Crystal record: Sr2Mg2NiF10 (C2/m)

The starting structure is that of Ba2Mg2MnF10 (C2/m), with Mn replaced by Ni, and Ba replaced by Sr.

VASP relaxed the atoms and the lattice in PBE+U, with PBE PAW potentials (F, Mg, Ni_pv, Sr_sv), a 520 eV cutoff, Gaussian smearing of 0.05 eV, U = 6.2 eV on Ni d and 4×4×3 k-points along the computed cell's own vectors. r2SCAN was run once at that geometry, with no U, from the same starting spins. The spins are collinear and spin–orbit coupling is left out, so no moment has an orbital part. An atom's moment is the part within a sphere round it, so the atoms' moments needn't add up to the cell's. In a test, such moments on V to Ni lay typically 0.2 to 0.4 μB from measured ordered moments. In a test, a search of spin orders like the one below ended with antiparallel spins for three in four known antiferromagnets, and with parallel ones for seven in eight ferromagnets.

Computing times, on virtual CPUs of a shared Intel Xeon server
Method | k-points | Work | Runs | Total CPU time
PBE+U (VASP) | 4×4×3 | 1 cell of 30 atoms, relaxed | 3 | 4 h
r2SCAN (VASP) | 4×4×3 | 1 cell of 30 atoms, fixed geometry | 1 | 3.4 h
A total includes any relaxation, mostly from another method's geometry, and further runs for band edges, spin states, other properties or references, whose cells and meshes can differ.

A machine-learned potential finds that the relaxed structure, once disturbed, distorts and gains about 8 meV per atom or more. The PBE+U formation energy is against the pure elements, each relaxed by the same method but with no U on Ni. It includes the fitted corrections of Wang et al. (2021) that the Materials Project uses: −0.462 eV for each F and −2.541 eV for each Ni. In a test on known compounds, such values lay typically 0.05 eV per atom from measured enthalpies, and over 0.18 in one case of ten. It doesn't show whether the crystal is stable against other compounds.

The crystal is monoclinic (C2/m). Its 30-atom cell in POSCAR format:
Sr2Mg2NiF10
1.0
9.1273 -2.9569 0.0769
9.1273 2.9569 0.0769
-2.7779 0 7.0756
F Mg Ni Sr
20 4 2 4
Direct
0.3765 0.8524 0.0404
0.6235 0.1476 0.9596
0.1476 0.6235 0.9596
0.8524 0.3765 0.0404
0.5085 0.5085 0.1843
0.4915 0.4915 0.8157
0.0187 0.0187 0.1814
0.9813 0.9813 0.8186
0.5 0 0
0 0.5 0
0.1352 0.1352 0.746
0.8648 0.8648 0.254
0.237 0.763 0.5
0.763 0.237 0.5
0.3966 0.9068 0.4736
0.6034 0.0932 0.5264
0.0932 0.6034 0.5264
0.9068 0.3966 0.4736
0.2419 0.2419 0.2911
0.7581 0.7581 0.7089
0.257 0.743 0
0.743 0.257 0
0.1789 0.1789 0.025
0.8211 0.8211 0.975
0.0754 0.0754 0.4604
0.9246 0.9246 0.5396
0.2808 0.2808 0.6765
0.7192 0.7192 0.3235
0.3858 0.3858 0.2859
0.6142 0.6142 0.7141

Spin moments in μB, in the same order of atoms:
PBE+U: 0.00 0.00 0.00 0.00 0.00 0.00 0.02 0.02 0.00 0.00 0.02 0.02 0.04 0.04 0.03 0.03 0.03 0.03 0.00 0.00 0.00 0.00 0.00 0.00 1.84 1.84 0.00 0.00 0.00 0.00
r2SCAN: 0.00 0.00 0.00 0.00 0.00 0.00 0.03 0.03 0.00 0.00 0.03 0.03 0.06 0.06 0.04 0.04 0.04 0.04 0.00 0.00 0.00 0.00 0.00 0.00 1.76 1.76 0.00 0.00 0.00 0.00

Net spin moment of the 30-atom cell: PBE+U gives 4.00 μB, r2SCAN gives 4.01 μB
Formation energy: PBE+U gives −3.660 eV/atom
Volume: PBE+U gives 12.77 Å³ per atom

In PBE+U the state given has parallel spins, and a gap at the computed k-points. Its spins started with sizes of 3 μB on Ni. The crystal was first relaxed from a start with parallel spins, and one other pattern of signs was then tried at that geometry. The first state is the one given. The other had antiparallel spins that cancel, and lay within 1 meV per atom of Ni of it, above or below. So small a difference leaves the true order open. The relaxation kept the symmetry of the atoms and their starting spins. Any distortions of under 0.02 Å were then averaged out.